Relaxed structures: Hf2ZrTiSe8

The amount of Bi in Hf2ZrTiSe8 was varied, by putting it in place of one Se atom (site 3 of 4) in cells of 48 and 12 atoms. In each cell the atoms and the lattice relaxed.

Hf2ZrTiSe8 (P-3m1), relaxed in rev-vdW-DF2 (Quantum ESPRESSO):
{"group": "P-3m1", "cell": {"a": 3.696, "c": 24.54}, "sites": [["Hf", "2c", 0, 0, 0.2467], ["Se", "2d", "1/3", "2/3", 0.0601], ["Se", "2d", "1/3", "2/3", 0.3118], ["Se", "2d", "1/3", "2/3", 0.5662], ["Se", "2d", "1/3", "2/3", 0.8183], ["Ti", "1a", 0, 0, 0], ["Zr", "1b", 0, 0, 0.5]]}

Hf2ZrTiSe8 (P-3m1), relaxed in LDA (GPAW):
{"group": "P-3m1", "cell": {"a": 3.618, "c": 23.618}, "sites": [["Hf", "2c", 0, 0, 0.2465], ["Se", "2d", "1/3", "2/3", 0.0619], ["Se", "2d", "1/3", "2/3", 0.3139], ["Se", "2d", "1/3", "2/3", 0.5684], ["Se", "2d", "1/3", "2/3", 0.821], ["Ti", "1a", 0, 0, 0], ["Zr", "1b", 0, 0, 0.5]]}

Bi substituting for Se (site 3 of 4) in Hf2ZrTiSe8 (P-3m1), 3.12% Bi, relaxed in r2SCAN+D3(BJ) (VASP):
{"group": "P3m1", "cell": {"a": 7.403, "c": 24.833}, "sites": [["Bi", "1a", 0, 0, 0.4202], ["Hf", "1c", "2/3", "1/3", 0.243], ["Hf", "1c", "2/3", "1/3", 0.7551], ["Hf", "3d", 0.1666, 0.3333, 0.755], ["Hf", "3d", 0.1669, 0.3338, 0.2433], ["Se", "1a", 0, 0, 0.1803], ["Se", "1a", 0, 0, 0.6916], ["Se", "1a", 0, 0, 0.9406], ["Se", "1b", "1/3", "2/3", 0.0577], ["Se", "1b", "1/3", "2/3", 0.3071], ["Se", "1b", "1/3", "2/3", 0.5705], ["Se", "1b", "1/3", "2/3", 0.8182], ["Se", "3d", 0, 0.5, 0.9406], ["Se", "3d", 0.0003, 0.5002, 0.18], ["Se", "3d", 0.001, 0.5005, 0.438], ["Se", "3d", 0.3333, 0.1666, 0.8183], ["Se", "3d", 0.3334, 0.1667, 0.0577], ["Se", "3d", 0.3341, 0.1671, 0.3067], ["Se", "3d", 0.3357, 0.1678, 0.5683], ["Se", "3d", 0.5001, 0.0002, 0.6917], ["Ti", "1c", "2/3", "1/3", 0.9988], ["Ti", "3d", 0.1665, 0.333, 0.9992], ["Zr", "1c", "2/3", "1/3", 0.5016], ["Zr", "3d", 0.1686, 0.3373, 0.5063]]}

Bi substituting for Se (site 3 of 4) in Hf2ZrTiSe8 (P-3m1), 3.12% Bi, relaxed in rev-vdW-DF2 (Quantum ESPRESSO):
{"group": "P3m1", "cell": {"a": 7.369, "c": 24.797}, "sites": [["Bi", "1a", 0, 0, 0.4186], ["Hf", "1c", "2/3", "1/3", 0.2434], ["Hf", "1c", "2/3", "1/3", 0.755], ["Hf", "3d", 0.1666, 0.3333, 0.7548], ["Hf", "3d", 0.1669, 0.3338, 0.2434], ["Se", "1a", 0, 0, 0.1793], ["Se", "1a", 0, 0, 0.6902], ["Se", "1a", 0, 0, 0.9396], ["Se", "1b", "1/3", "2/3", 0.0589], ["Se", "1b", "1/3", "2/3", 0.3086], ["Se", "1b", "1/3", "2/3", 0.5717], ["Se", "1b", "1/3", "2/3", 0.8193], ["Se", "3d", 0, 0.5, 0.9397], ["Se", "3d", 0.0007, 0.5004, 0.4366], ["Se", "3d", 0.3333, 0.1666, 0.8194], ["Se", "3d", 0.3334, 0.1667, 0.059], ["Se", "3d", 0.3336, 0.1668, 0.3082], ["Se", "3d", 0.3349, 0.1675, 0.5692], ["Se", "3d", 0.5001, 0.0001, 0.1789], ["Se", "3d", 0.5001, 0.0003, 0.6902], ["Ti", "1c", "2/3", "1/3", 0.999], ["Ti", "3d", 0.1665, 0.333, 0.9994], ["Zr", "1c", "2/3", "1/3", 0.5019], ["Zr", "3d", 0.1693, 0.3386, 0.506]]}

Bi substituting for Se (site 3 of 4) in Hf2ZrTiSe8 (P-3m1), 12.5% Bi, relaxed in r2SCAN+D3(BJ) (VASP):
12
Lattice="3.6739 0 0 -1.837 3.1817 0 0 0 25.5438" pbc="T T T"
Se 0 2.121 1.4
Se 1.837 1.061 4.442
Hf 0 0 6.019
Se 0 2.121 7.614
Bi 1.837 1.061 10.898
Zr 0 0 13.224
Se 0 2.121 14.776
Se 1.837 1.061 17.806
Hf 0 0 19.394
Se 0 2.121 20.974
Se 1.837 1.061 24.011
Ti 0 0 25.476

Bi substituting for Se (site 3 of 4) in Hf2ZrTiSe8 (P-3m1), 12.5% Bi, relaxed in rev-vdW-DF2 (Quantum ESPRESSO):
12
Lattice="3.6569 0 0 -1.8285 3.167 0 0 0 25.5409" pbc="T T T"
Se 0 2.111 1.426
Se 1.828 1.056 4.418
Hf 0 0 6.026
Se 0 2.111 7.65
Bi 1.828 1.056 10.865
Zr 0 0 13.217
Se 0 2.111 14.798
Se 1.828 1.056 17.772
Hf 0 0 19.389
Se 0 2.111 20.998
Se 1.828 1.056 23.983
Ti 0 0 25.474

Bi substituting for Se (site 3 of 4) in Hf2ZrTiSe8 (P-3m1), 12.5% Bi, relaxed in LDA (GPAW):
12
Lattice="3.5787 0 0 -1.7893 3.0992 0 0 0 24.5838" pbc="T T T"
Se 0 2.066 1.428
Se 1.789 1.033 4.189
Hf 0 0 5.797
Se 0 2.066 7.419
Bi 1.789 1.033 10.383
Zr 0 0 12.704
Se 0 2.066 14.281
Se 1.789 1.033 17.058
Hf 0 0 18.673
Se 0 2.066 20.282
Se 1.789 1.033 23.051
Ti 0 0 24.53
